Relaxed structures: SnSi2Ge3

In SnSi2Ge3, one Sn atom in 4 was replaced by Al or Ga. All runs used one cell of 24 atoms, in which the atoms and the lattice relaxed.

Al substituting for Sn in SnSi2Ge3 (P3m1), 1 in 4, relaxed in PBEsol (GPAW):
{"group": "P3m1", "cell": {"a": 8.066, "c": 9.95}, "sites": [["Al", "1a", 0, 0, 0.8345], ["Ge", "1a", 0, 0, 0.0852], ["Ge", "1b", "1/3", "2/3", 0.4938], ["Ge", "1c", "2/3", "1/3", 0.1771], ["Ge", "3d", 0.001, 0.5005, 0.0953], ["Ge", "3d", 0.1647, 0.3294, 0.1756], ["Ge", "3d", 0.3331, 0.1665, 0.4957], ["Si", "1b", "1/3", "2/3", 0.7359], ["Si", "1c", "2/3", "1/3", 0.4194], ["Si", "3d", 0.1663, 0.3327, 0.4176], ["Si", "3d", 0.3174, 0.1587, 0.7371], ["Sn", "3d", 0.5025, 0.0051, 0.8301]]}

Ga substituting for Sn in SnSi2Ge3 (P3m1), 1 in 4, relaxed in PBEsol (GPAW):
{"group": "P3m1", "cell": {"a": 8.063, "c": 9.926}, "sites": [["Ga", "1a", 0, 0, 0.833], ["Ge", "1a", 0, 0, 0.0818], ["Ge", "1b", "1/3", "2/3", 0.4924], ["Ge", "1c", "2/3", "1/3", 0.1777], ["Ge", "3d", 0.001, 0.5005, 0.0955], ["Ge", "3d", 0.1643, 0.3286, 0.1748], ["Ge", "3d", 0.3326, 0.1663, 0.4966], ["Si", "1b", "1/3", "2/3", 0.7351], ["Si", "1c", "2/3", "1/3", 0.4208], ["Si", "3d", 0.166, 0.332, 0.4173], ["Si", "3d", 0.3161, 0.1581, 0.7387], ["Sn", "3d", 0.5023, 0.0046, 0.8302]]}
